Relaxed structures: Cd2Zn2SeTe3

In Cd2Zn2SeTe3, one Te atom in 12 (next to 4 Cd) was replaced by Br or Bi. All runs used one cell of 32 atoms, in which the atoms and the lattice relaxed.

Cd2Zn2SeTe3 (P-4m2), relaxed in r2SCAN:
{"group": "P-4m2", "cell": {"a": 4.39, "c": 12.517}, "sites": [["Cd", "2g", 0, 0.5, 0.1398], ["Se", "1d", 0, 0, 0.5], ["Te", "1a", 0, 0, 0], ["Te", "2f", 0.5, 0.5, 0.2799], ["Zn", "2g", 0, 0.5, 0.6019]]}

Cd2Zn2SeTe3 (P-4m2), relaxed in r2SCAN+D4:
{"group": "P-4m2", "cell": {"a": 4.371, "c": 12.467}, "sites": [["Cd", "2g", 0, 0.5, 0.14], ["Se", "1d", 0, 0, 0.5], ["Te", "1a", 0, 0, 0], ["Te", "2f", 0.5, 0.5, 0.2801], ["Zn", "2g", 0, 0.5, 0.6017]]}

Br substituting for Te (next to 4 Cd) in Cd2Zn2SeTe3 (P-4m2), 1 in 12, relaxed in r2SCAN:
{"group": "I-4m2", "cell": {"a": 8.776, "c": 25.211}, "sites": [["Br", "2a", 0, 0, 0], ["Cd", "8i", 0, 0.2475, 0.5705], ["Cd", "8i", 0, 0.2568, 0.0713], ["Se", "2c", 0, 0.5, 0.25], ["Se", "2d", 0, 0.5, 0.75], ["Se", "4e", 0, 0, 0.2507], ["Te", "2b", 0, 0, 0.5], ["Te", "4f", 0, 0.5, 0.5011], ["Te", "16j", 0.2485, 0.2501, 0.86], ["Zn", "8i", 0, 0.2491, 0.7997], ["Zn", "8i", 0, 0.251, 0.3007]]}

Br substituting for Te (next to 4 Cd) in Cd2Zn2SeTe3 (P-4m2), 1 in 12, relaxed in PBEsol:
{"group": "I-4m2", "cell": {"a": 8.705, "c": 24.943}, "sites": [["Br", "2a", 0, 0, 0], ["Cd", "8i", 0, 0.2474, 0.5704], ["Cd", "8i", 0, 0.2565, 0.0709], ["Se", "2c", 0, 0.5, 0.25], ["Se", "2d", 0, 0.5, 0.75], ["Se", "4e", 0, 0, 0.251], ["Te", "2b", 0, 0, 0.5], ["Te", "4f", 0, 0.5, 0.5013], ["Te", "16j", 0.2482, 0.25, 0.8603], ["Zn", "8i", 0, 0.2488, 0.7997], ["Zn", "8i", 0, 0.2514, 0.3011]]}

Br substituting for Te (next to 4 Cd) in Cd2Zn2SeTe3 (P-4m2), 1 in 12, relaxed in r2SCAN+D4:
{"group": "I-4m2", "cell": {"a": 8.736, "c": 25.105}, "sites": [["Br", "2a", 0, 0, 0], ["Cd", "8i", 0, 0.2475, 0.5706], ["Cd", "8i", 0, 0.2563, 0.0712], ["Se", "2c", 0, 0.5, 0.25], ["Se", "2d", 0, 0.5, 0.75], ["Se", "4e", 0, 0, 0.2508], ["Te", "2b", 0, 0, 0.5], ["Te", "4f", 0, 0.5, 0.5012], ["Te", "16j", 0.2485, 0.25, 0.8599], ["Zn", "8i", 0, 0.249, 0.7996], ["Zn", "8i", 0, 0.2511, 0.3007]]}

Bi substituting for Te (next to 4 Cd) in Cd2Zn2SeTe3 (P-4m2), 1 in 12, spin-polarized, relaxed in r2SCAN:
{"group": "I-4m2", "cell": {"a": 8.715, "c": 25.46}, "sites": [["Bi", "2a", 0, 0, 0], ["Cd", "8i", 0, 0.248, 0.0722], ["Cd", "8i", 0, 0.2504, 0.5696], ["Se", "2c", 0, 0.5, 0.25], ["Se", "2d", 0, 0.5, 0.75], ["Se", "4e", 0, 0, 0.2483], ["Te", "2b", 0, 0, 0.5], ["Te", "4f", 0, 0.5, 0.0007], ["Te", "16j", 0.2475, 0.248, 0.6406], ["Zn", "8i", 0, 0.2478, 0.2996], ["Zn", "8i", 0, 0.2517, 0.8015]]}

Bi substituting for Te (next to 4 Cd) in Cd2Zn2SeTe3 (P-4m2), 1 in 12, spin-polarized, relaxed in PBEsol:
{"group": "I-4m2", "cell": {"a": 8.645, "c": 25.209}, "sites": [["Bi", "2a", 0, 0, 0], ["Cd", "8i", 0, 0.2487, 0.0721], ["Cd", "8i", 0, 0.2505, 0.5693], ["Se", "2c", 0, 0.5, 0.25], ["Se", "2d", 0, 0.5, 0.75], ["Se", "4e", 0, 0, 0.248], ["Te", "2b", 0, 0, 0.5], ["Te", "4f", 0, 0.5, 0.0007], ["Te", "16j", 0.2473, 0.2478, 0.6402], ["Zn", "8i", 0, 0.2475, 0.2997], ["Zn", "8i", 0, 0.2518, 0.8018]]}

Bi substituting for Te (next to 4 Cd) in Cd2Zn2SeTe3 (P-4m2), 1 in 12, spin-polarized, relaxed in r2SCAN+D4:
{"group": "I-4m2", "cell": {"a": 8.676, "c": 25.363}, "sites": [["Bi", "2a", 0, 0, 0], ["Cd", "8i", 0, 0.2481, 0.0722], ["Cd", "8i", 0, 0.2505, 0.5696], ["Se", "2c", 0, 0.5, 0.25], ["Se", "2d", 0, 0.5, 0.75], ["Se", "4e", 0, 0, 0.2482], ["Te", "2b", 0, 0, 0.5], ["Te", "4f", 0, 0.5, 0.0008], ["Te", "16j", 0.2475, 0.248, 0.6406], ["Zn", "8i", 0, 0.2477, 0.2995], ["Zn", "8i", 0, 0.2517, 0.8015]]}
